Relaxed structures: MoB2

In MoB2, one Mo atom in 8 was replaced by Cr or Ta. All runs used one cell of 24 atoms, in which the atoms and the lattice relaxed.

Cr substituting for Mo in MoB2 (P6/mmm), 1 in 8, spin-polarized, relaxed in r2SCAN (VASP):
{"group": "P6/mmm", "cell": {"a": 6.065, "c": 6.541}, "sites": [["B", "4h", "1/3", "2/3", 0.2498], ["B", "12o", 0.1658, 0.3315, 0.2475], ["Cr", "1a", 0, 0, 0], ["Mo", "1b", 0, 0, 0.5], ["Mo", "3f", 0, 0.5, 0], ["Mo", "3g", 0, 0.5, 0.5]]}

Cr substituting for Mo in MoB2 (P6/mmm), 1 in 8, spin-polarized, relaxed in PBEsol (GPAW):
{"group": "P6/mmm", "cell": {"a": 6.041, "c": 6.46}, "sites": [["B", "4h", "1/3", "2/3", 0.2496], ["B", "12o", 0.1654, 0.3309, 0.2464], ["Cr", "1a", 0, 0, 0], ["Mo", "1b", 0, 0, 0.5], ["Mo", "3f", 0, 0.5, 0], ["Mo", "3g", 0, 0.5, 0.5]]}

Cr substituting for Mo in MoB2 (P6/mmm), 1 in 8, spin-polarized, relaxed in rMS-RPBEl (VASP):
{"group": "P6/mmm", "cell": {"a": 6.076, "c": 6.54}, "sites": [["B", "4h", "1/3", "2/3", 0.2499], ["B", "12o", 0.1657, 0.3314, 0.2472], ["Cr", "1a", 0, 0, 0], ["Mo", "1b", 0, 0, 0.5], ["Mo", "3f", 0, 0.5, 0], ["Mo", "3g", 0, 0.5, 0.5]]}

Ta substituting for Mo in MoB2 (P6/mmm), 1 in 8, relaxed in r2SCAN (VASP):
{"group": "P6/mmm", "cell": {"a": 6.054, "c": 6.662}, "sites": [["B", "4h", "1/3", "2/3", 0.2509], ["B", "12o", 0.1672, 0.3345, 0.2501], ["Mo", "1b", 0, 0, 0.5], ["Mo", "3f", 0, 0.5, 0], ["Mo", "3g", 0, 0.5, 0.5], ["Ta", "1a", 0, 0, 0]]}

Ta substituting for Mo in MoB2 (P6/mmm), 1 in 8, relaxed in PBEsol (GPAW):
{"group": "P6/mmm", "cell": {"a": 6.051, "c": 6.575}, "sites": [["B", "4h", "1/3", "2/3", 0.2511], ["B", "12o", 0.1672, 0.3345, 0.2503], ["Mo", "1b", 0, 0, 0.5], ["Mo", "3f", 0, 0.5, 0], ["Mo", "3g", 0, 0.5, 0.5], ["Ta", "1a", 0, 0, 0]]}

Ta substituting for Mo in MoB2 (P6/mmm), 1 in 8, relaxed in rMS-RPBEl (VASP):
{"group": "P6/mmm", "cell": {"a": 6.065, "c": 6.665}, "sites": [["B", "4h", "1/3", "2/3", 0.251], ["B", "12o", 0.1672, 0.3344, 0.2501], ["Mo", "1b", 0, 0, 0.5], ["Mo", "3f", 0, 0.5, 0], ["Mo", "3g", 0, 0.5, 0.5], ["Ta", "1a", 0, 0, 0]]}
